Relaxed structures: Co2NiGa

In Co2NiGa, every Ga atom was replaced by Al, Ge, In or Sn. Each began in the structure of Co2NiGa, and the atoms and the lattice relaxed within its symmetry.

Co2NiGa (P4/mmm), spin-polarized, relaxed in GAM (VASP):
{"group": "P4/mmm", "cell": {"a": 3.505, "c": 3.814}, "sites": [["Co", "2e", 0, 0.5, 0.5], ["Ga", "1a", 0, 0, 0], ["Ni", "1c", 0.5, 0.5, 0]]}

Co2NiGa (P4/mmm), spin-polarized, relaxed in LDA (VASP):
{"group": "P4/mmm", "cell": {"a": 3.439, "c": 3.61}, "sites": [["Co", "2e", 0, 0.5, 0.5], ["Ga", "1a", 0, 0, 0], ["Ni", "1c", 0.5, 0.5, 0]]}

Co2NiGa (P4/mmm), spin-polarized, relaxed in HSEsol (our DFT code):
{"group": "P4/mmm", "cell": {"a": 3.447, "c": 3.904}, "sites": [["Co", "2e", 0, 0.5, 0.5], ["Ga", "1a", 0, 0, 0], ["Ni", "1c", 0.5, 0.5, 0]]}

Co2NiGa (P4/mmm), spin-polarized, relaxed in HSE06 (our DFT code):
{"group": "P4/mmm", "cell": {"a": 3.491, "c": 3.963}, "sites": [["Co", "2e", 0, 0.5, 0.5], ["Ga", "1a", 0, 0, 0], ["Ni", "1c", 0.5, 0.5, 0]]}

Co2NiAl (P4/mmm), spin-polarized, relaxed in r2SCAN (our DFT code):
{"group": "P4/mmm", "cell": {"a": 3.429, "c": 3.829}, "sites": [["Al", "1a", 0, 0, 0], ["Co", "2e", 0, 0.5, 0.5], ["Ni", "1c", 0.5, 0.5, 0]]}

Co2NiAl (P4/mmm), spin-polarized, relaxed in LDA (VASP):
{"group": "P4/mmm", "cell": {"a": 3.421, "c": 3.625}, "sites": [["Al", "1a", 0, 0, 0], ["Co", "2e", 0, 0.5, 0.5], ["Ni", "1c", 0.5, 0.5, 0]]}

Co2NiAl (P4/mmm), spin-polarized, relaxed in HSEsol (our DFT code):
{"group": "P4/mmm", "cell": {"a": 3.391, "c": 3.921}, "sites": [["Al", "1a", 0, 0, 0], ["Co", "2e", 0, 0.5, 0.5], ["Ni", "1c", 0.5, 0.5, 0]]}

Co2NiAl (P4/mmm), spin-polarized, relaxed in HSE06 (our DFT code):
{"group": "P4/mmm", "cell": {"a": 3.431, "c": 3.981}, "sites": [["Al", "1a", 0, 0, 0], ["Co", "2e", 0, 0.5, 0.5], ["Ni", "1c", 0.5, 0.5, 0]]}

Co2NiGe (P4/mmm), spin-polarized, relaxed in PBEsol (our DFT code) (doubtful: it relaxed to a cell whose proportions differ from the given one's by over 8%):
{"group": "P4/mmm", "cell": {"a": 3.522, "c": 3.51}, "sites": [["Co", "2e", 0, 0.5, 0.5], ["Ge", "1a", 0, 0, 0], ["Ni", "1c", 0.5, 0.5, 0]]}

Co2NiGe (P4/mmm), spin-polarized, relaxed in LDA (VASP) (doubtful):
{"group": "P4/mmm", "cell": {"a": 3.512, "c": 3.401}, "sites": [["Co", "2e", 0, 0.5, 0.5], ["Ge", "1a", 0, 0, 0], ["Ni", "1c", 0.5, 0.5, 0]]}

Co2NiGe (P4/mmm), spin-polarized, relaxed in HSEsol (our DFT code) (doubtful):
{"group": "P4/mmm", "cell": {"a": 3.481, "c": 3.876}, "sites": [["Co", "2e", 0, 0.5, 0.5], ["Ge", "1a", 0, 0, 0], ["Ni", "1c", 0.5, 0.5, 0]]}

Co2NiGe (P4/mmm), spin-polarized, relaxed in HSE06 (our DFT code) (doubtful):
{"group": "P4/mmm", "cell": {"a": 3.533, "c": 3.918}, "sites": [["Co", "2e", 0, 0.5, 0.5], ["Ge", "1a", 0, 0, 0], ["Ni", "1c", 0.5, 0.5, 0]]}

Co2NiIn (P4/mmm), spin-polarized, relaxed in PBEsol (our DFT code):
{"group": "P4/mmm", "cell": {"a": 3.612, "c": 3.856}, "sites": [["Co", "2e", 0, 0.5, 0.5], ["In", "1a", 0, 0, 0], ["Ni", "1c", 0.5, 0.5, 0]]}

Co2NiIn (P4/mmm), spin-polarized, relaxed in LDA (VASP):
{"group": "P4/mmm", "cell": {"a": 3.587, "c": 3.776}, "sites": [["Co", "2e", 0, 0.5, 0.5], ["In", "1a", 0, 0, 0], ["Ni", "1c", 0.5, 0.5, 0]]}

Co2NiIn (P4/mmm), spin-polarized, relaxed in HSEsol (our DFT code):
{"group": "P4/mmm", "cell": {"a": 3.588, "c": 4.107}, "sites": [["Co", "2e", 0, 0.5, 0.5], ["In", "1a", 0, 0, 0], ["Ni", "1c", 0.5, 0.5, 0]]}

Co2NiIn (P4/mmm), spin-polarized, relaxed in HSE06 (our DFT code):
{"group": "P4/mmm", "cell": {"a": 3.636, "c": 4.174}, "sites": [["Co", "2e", 0, 0.5, 0.5], ["In", "1a", 0, 0, 0], ["Ni", "1c", 0.5, 0.5, 0]]}

Co2NiSn (P4/mmm), spin-polarized, relaxed in r2SCAN (our DFT code):
{"group": "P4/mmm", "cell": {"a": 3.606, "c": 4.008}, "sites": [["Co", "2e", 0, 0.5, 0.5], ["Ni", "1c", 0.5, 0.5, 0], ["Sn", "1a", 0, 0, 0]]}

Co2NiSn (P4/mmm), spin-polarized, relaxed in GAM (VASP):
{"group": "P4/mmm", "cell": {"a": 3.682, "c": 3.908}, "sites": [["Co", "2e", 0, 0.5, 0.5], ["Ni", "1c", 0.5, 0.5, 0], ["Sn", "1a", 0, 0, 0]]}

Co2NiSn (P4/mmm), spin-polarized, relaxed in HSEsol (our DFT code):
{"group": "P4/mmm", "cell": {"a": 3.565, "c": 4.079}, "sites": [["Co", "2e", 0, 0.5, 0.5], ["Ni", "1c", 0.5, 0.5, 0], ["Sn", "1a", 0, 0, 0]]}

Co2NiSn (P4/mmm), spin-polarized, relaxed in HSE06 (our DFT code):
{"group": "P4/mmm", "cell": {"a": 3.609, "c": 4.144}, "sites": [["Co", "2e", 0, 0.5, 0.5], ["Ni", "1c", 0.5, 0.5, 0], ["Sn", "1a", 0, 0, 0]]}

Co2NiSn (P4/mmm), held on the lattice of Co2NiGa, spin-polarized, relaxed in r2SCAN (our DFT code):
{"group": "P4/mmm", "cell": {"a": 3.447, "c": 3.832}, "sites": [["Co", "2e", 0, 0.5, 0.5], ["Ni", "1c", 0.5, 0.5, 0], ["Sn", "1a", 0, 0, 0]]}

Co2NiSn (P4/mmm), held on the lattice of Co2NiGa, spin-polarized, relaxed in PBEsol (our DFT code):
{"group": "P4/mmm", "cell": {"a": 3.469, "c": 3.677}, "sites": [["Co", "2e", 0, 0.5, 0.5], ["Ni", "1c", 0.5, 0.5, 0], ["Sn", "1a", 0, 0, 0]]}

Co2NiSn (P4/mmm), held on the lattice of Co2NiGa, spin-polarized, relaxed in LDA (VASP):
{"group": "P4/mmm", "cell": {"a": 3.439, "c": 3.61}, "sites": [["Co", "2e", 0, 0.5, 0.5], ["Ni", "1c", 0.5, 0.5, 0], ["Sn", "1a", 0, 0, 0]]}

Co2NiSn (P4/mmm), held on the lattice of Co2NiGa, spin-polarized, relaxed in HSEsol (our DFT code):
{"group": "P4/mmm", "cell": {"a": 3.447, "c": 3.904}, "sites": [["Co", "2e", 0, 0.5, 0.5], ["Ni", "1c", 0.5, 0.5, 0], ["Sn", "1a", 0, 0, 0]]}

Co2NiSn (P4/mmm), held on the lattice of Co2NiGa, spin-polarized, relaxed in HSE06 (our DFT code):
{"group": "P4/mmm", "cell": {"a": 3.491, "c": 3.964}, "sites": [["Co", "2e", 0, 0.5, 0.5], ["Ni", "1c", 0.5, 0.5, 0], ["Sn", "1a", 0, 0, 0]]}
